Relaxed structures: CrFe2Rh

In CrFe2Rh, every Cr atom was replaced by V, Mn, Mo or Ta. Each began in the structure of CrFe2Rh, and the atoms and the lattice relaxed within its symmetry.

VFe2Rh (I4/mmm), spin-polarized, unstable to distortion according to a learned potential, relaxed in BEEF-vdW (VASP) (doubtful):
{"group": "I4/mmm", "cell": {"a": 3.653, "c": 7.738}, "sites": [["Fe", "4d", 0, 0.5, 0.25], ["Rh", "2b", 0, 0, 0.5], ["V", "2a", 0, 0, 0]]}

VFe2Rh (I4/mmm), spin-polarized, unstable to distortion according to a learned potential, relaxed in r2SCAN (our DFT code) (doubtful):
{"group": "I4/mmm", "cell": {"a": 3.608, "c": 7.922}, "sites": [["Fe", "4d", 0, 0.5, 0.25], ["Rh", "2b", 0, 0, 0.5], ["V", "2a", 0, 0, 0]]}

MnFe2Rh (I4/mmm), spin-polarized, relaxed in BEEF-vdW (VASP) (doubtful):
{"group": "I4/mmm", "cell": {"a": 3.589, "c": 8.251}, "sites": [["Fe", "4d", 0, 0.5, 0.25], ["Mn", "2a", 0, 0, 0], ["Rh", "2b", 0, 0, 0.5]]}

MnFe2Rh (I4/mmm), spin-polarized, relaxed in r2SCAN (our DFT code) (doubtful):
{"group": "I4/mmm", "cell": {"a": 3.578, "c": 8.27}, "sites": [["Fe", "4d", 0, 0.5, 0.25], ["Mn", "2a", 0, 0, 0], ["Rh", "2b", 0, 0, 0.5]]}

MoFe2Rh (I4/mmm), spin-polarized, relaxed in BEEF-vdW (VASP) (doubtful):
{"group": "I4/mmm", "cell": {"a": 3.76, "c": 7.551}, "sites": [["Fe", "4d", 0, 0.5, 0.25], ["Mo", "2a", 0, 0, 0], ["Rh", "2b", 0, 0, 0.5]]}

MoFe2Rh (I4/mmm), spin-polarized, relaxed in r2SCAN (our DFT code) (doubtful):
{"group": "I4/mmm", "cell": {"a": 3.727, "c": 7.652}, "sites": [["Fe", "4d", 0, 0.5, 0.25], ["Mo", "2a", 0, 0, 0], ["Rh", "2b", 0, 0, 0.5]]}

TaFe2Rh (I4/mmm), spin-polarized, relaxed in BEEF-vdW (VASP):
{"group": "I4/mmm", "cell": {"a": 3.706, "c": 8.201}, "sites": [["Fe", "4d", 0, 0.5, 0.25], ["Rh", "2b", 0, 0, 0.5], ["Ta", "2a", 0, 0, 0]]}

TaFe2Rh (I4/mmm), spin-polarized, relaxed in r2SCAN (our DFT code):
{"group": "I4/mmm", "cell": {"a": 3.65, "c": 8.364}, "sites": [["Fe", "4d", 0, 0.5, 0.25], ["Rh", "2b", 0, 0, 0.5], ["Ta", "2a", 0, 0, 0]]}

TaFe2Rh (I4/mmm), spin-polarized, relaxed in HSEsol (our DFT code) (doubtful: it relaxed to a cell whose proportions differ from the given one's by over 8%):
{"group": "I4/mmm", "cell": {"a": 3.611, "c": 8.506}, "sites": [["Fe", "4d", 0, 0.5, 0.25], ["Rh", "2b", 0, 0, 0.5], ["Ta", "2a", 0, 0, 0]]}

TaFe2Rh (I4/mmm), held on the lattice of CrFe2Rh, spin-polarized, relaxed in PBEsol (our DFT code):
{"group": "I4/mmm", "cell": {"a": 3.607, "c": 7.261}, "sites": [["Fe", "4d", 0, 0.5, 0.25], ["Rh", "2b", 0, 0, 0.5], ["Ta", "2a", 0, 0, 0]]}

TaFe2Rh (I4/mmm), held on the lattice of CrFe2Rh, spin-polarized, relaxed in BEEF-vdW (VASP) (doubtful):
{"group": "I4/mmm", "cell": {"a": 3.702, "c": 7.476}, "sites": [["Fe", "4d", 0, 0.5, 0.25], ["Rh", "2b", 0, 0, 0.5], ["Ta", "2a", 0, 0, 0]]}

TaFe2Rh (I4/mmm), held on the lattice of CrFe2Rh, spin-polarized, relaxed in r2SCAN (our DFT code) (doubtful):
{"group": "I4/mmm", "cell": {"a": 3.722, "c": 7.488}, "sites": [["Fe", "4d", 0, 0.5, 0.25], ["Rh", "2b", 0, 0, 0.5], ["Ta", "2a", 0, 0, 0]]}
